Relaxed structures: TaNbN2

Biaxial strain was applied to TaNbN2 in the (010) plane. Positive strain is tensile. Indices refer to the conventional cell of the ordered crystal (Pmm2). On the hexagonal axes of the simpler crystal in which Nb and Ta aren't told apart, (010) is of the type {11-20}. The atoms and the rest of the lattice relaxed, so that the only stress is the imposed one.

TaNbN2 (Pmm2), -1% biaxial strain in the (010) plane, relaxed in PBE (VASP):
{"group": "Pmm2", "cell": {"a": 2.862, "b": 2.974, "c": 5.069}, "sites": [["N", "1a", 0, 0, 0.3364], ["N", "1b", 0, 0.5, 0.8296], ["Nb", "1d", 0.5, 0.5, 0.1678], ["Ta", "1c", 0.5, 0, 0.6662]]}

TaNbN2 (Pmm2), +1% biaxial strain in the (010) plane, relaxed in PBE (VASP):
{"group": "Pmm2", "cell": {"a": 2.92, "b": 2.941, "c": 5.171}, "sites": [["N", "1a", 0, 0, 0.3372], ["N", "1b", 0, 0.5, 0.8297], ["Nb", "1d", 0.5, 0.5, 0.1677], ["Ta", "1c", 0.5, 0, 0.6654]]}

TaNbN2 (Pmm2), +2% biaxial strain in the (010) plane, relaxed in PBE (VASP):
{"group": "Pmm2", "cell": {"a": 2.927, "b": 2.949, "c": 5.222}, "sites": [["N", "1a", 0, 0, 0.6626], ["N", "1c", 0.5, 0, 0.1706], ["Nb", "1d", 0.5, 0.5, 0.8321], ["Ta", "1b", 0, 0.5, 0.3347]]}

TaNbN2 (Pmm2), +2% biaxial strain in the (010) plane, other dimensions held, relaxed in PBE (VASP):
{"group": "Pmm2", "cell": {"a": 2.949, "b": 2.957, "c": 5.222}, "sites": [["N", "1a", 0, 0, 0.3374], ["N", "1b", 0, 0.5, 0.8292], ["Nb", "1d", 0.5, 0.5, 0.168], ["Ta", "1c", 0.5, 0, 0.6654]]}
